Relaxed structures: CaInSCl

In CaInSCl, a fraction x of the Cl atoms was replaced by I. Every composition used one cell of 12 atoms with 3 of these sites, and the atoms and the lattice relaxed.

CaInSCl (R3m), relaxed in LDA (SIESTA):
{"group": "R3m", "cell": {"a": 3.916, "c": 23.143}, "sites": [["Ca", "3a", 0, 0, 0.1912], ["Cl", "3a", 0, 0, 0.7929], ["In", "3a", 0, 0, 0.0028], ["S", "3a", 0, 0, 0.5919]]}

Ca3In3S3ICl2 (Cm), relaxed in rVV10 (our DFT code):
{"group": "Cm", "cell": {"a": 7.072, "b": 12.233, "c": 8.553, "beta": 106.18}, "sites": [["Ca", "2a", 0.292, 0.5, 0.4137], ["Ca", "4b", 0.3108, 0.1702, 0.4137], ["Cl", "4b", 0.2006, 0.3333, 0.6005], ["I", "2a", 0.2212, 0, 0.6605], ["In", "2a", 0.4851, 0.5, 0.0022], ["In", "4b", 0.0078, 0.3258, 0.0032], ["S", "2a", 0.4012, 0, 0.2161], ["S", "4b", 0.413, 0.336, 0.2327]]}

Ca3In3S3ICl2 (Cm), relaxed in LDA (SIESTA):
{"group": "Cm", "cell": {"a": 6.854, "b": 11.85, "c": 8.317, "beta": 106.14}, "sites": [["Ca", "2a", 0.2084, 0, 0.5846], ["Ca", "4b", 0.1881, 0.3303, 0.5846], ["Cl", "4b", 0.2973, 0.1671, 0.3944], ["I", "2a", 0.2785, 0.5, 0.3361], ["In", "2a", 0.0195, 0, 0.0022], ["In", "4b", 0.4917, 0.1758, 0.0001], ["S", "2a", 0.1006, 0.5, 0.7898], ["S", "4b", 0.0873, 0.1639, 0.7684]]}

Ca3In3S3I2Cl (Cm), relaxed in rVV10 (our DFT code):
{"group": "Cm", "cell": {"a": 7.178, "b": 12.417, "c": 8.661, "beta": 106.16}, "sites": [["Ca", "2a", 0.1463, 0, 0.4039], ["Ca", "4b", 0.1289, 0.3367, 0.4045], ["Cl", "2a", 0.0291, 0.5, 0.5878], ["I", "4b", 0.0509, 0.1665, 0.6504], ["In", "2a", 0.3458, 0, 0.0038], ["In", "4b", 0.3285, 0.3394, 0.0041], ["S", "2a", 0.2501, 0.5, 0.236], ["S", "4b", 0.2382, 0.169, 0.2215]]}

CaInSI (R3m), relaxed in r2SCAN+rVV10 (our DFT code):
{"group": "R3m", "cell": {"a": 4.151, "c": 25.223}, "sites": [["Ca", "3a", 0, 0, 0.201], ["I", "3a", 0, 0, 0.788], ["In", "3a", 0, 0, 0.997], ["S", "3a", 0, 0, 0.5926]]}

CaInSI (R3m), relaxed in rVV10 (our DFT code):
{"group": "R3m", "cell": {"a": 4.213, "c": 24.906}, "sites": [["Ca", "3a", 0, 0, 0.2015], ["I", "3a", 0, 0, 0.7858], ["In", "3a", 0, 0, 0.9997], ["S", "3a", 0, 0, 0.5917]]}

CaInSI (R3m), relaxed in LDA (SIESTA):
{"group": "R3m", "cell": {"a": 4.081, "c": 24.29}, "sites": [["Ca", "3a", 0, 0, 0.2008], ["I", "3a", 0, 0, 0.785], ["In", "3a", 0, 0, 0.0003], ["S", "3a", 0, 0, 0.5926]]}
